Computed properties of HgSbAsO6 (P312)

HgSbAsO6 was built from MnAs2O6 (P-31m) by replacing Mn by Hg, then replacing 50% of the As by Sb in an ordered pattern.

Structure relaxed by PBE in the program VASP. Also run on that structure: G0W0@PBE (VASP). Relaxed separately: the machine-learned potential SevenNet-l3i5+D3(BJ).

Computing times, on virtual CPUs of a shared server
Method | k-points | One run
PBE (VASP) | 6×6×5 | 95 s on 1 CPU
r2SCAN (VASP) | 6×6×5 | 4 min on 1 CPU
HSE06 (VASP) | 3×3×3 | 4.8 min on 2 CPUs
G0W0@PBE (VASP) | 3×3×2 | 7.3 min on 16 CPUs
SevenNet-l3i5+D3(BJ) | n/a | under 1 s on 1 CPU
One run is the wall time to compute the 9-atom cell from scratch, at fixed geometry with those k-points, plus any analysis of its bands, orbitals and charges, which differs between methods.

The G0W0@PBE k-mesh misses a band edge, which was reached by a step of 0.13 eV along the PBE bands. Spin-orbit coupling is left out of the properties listed below, though the crystal holds Hg.

data_HgSbAsO6
_symmetry_space_group_name_H-M 'P312'
_symmetry_Int_Tables_number 149
_cell_length_a 5.166
_cell_length_b 5.166
_cell_length_c 5.061
_cell_angle_alpha 90
_cell_angle_beta 90
_cell_angle_gamma 120
loop_
_atom_site_label
_atom_site_fract_x
_atom_site_fract_y
_atom_site_fract_z
O1 0.0195 0.6342 0.2881
Hg1 0 0 0
Sb1 0.6667 0.3333 0.5
As1 0.3333 0.6667 0.5

Property | PBE | G0W0@PBE | SevenNet-l3i5+D3(BJ)
Band gap (eV) | 0.43 | 1.46 | n/a
Formation energy (eV/atom) | −1.066 | n/a | −1.144
Volume per atom (Å³) | 13.00 | n/a | 12.72
Bulk modulus (GPa) | 111 | n/a | 115
Harmonic-mean electron mass (m_e) | 0.166 | n/a | n/a

In PBE the gap is indirect; the valence edge is mainly O p; the conduction edge is mainly Hg s and O s. The hybrid HSE06 in the program VASP disagrees on the band gap, giving 1.89 eV.

At 0 K, PBE finds no imaginary vibration at the zone centre. Its PBE energy of mixing from HgAs2O6 and HgSb2O6 in the P-31m structure is +13 meV/atom.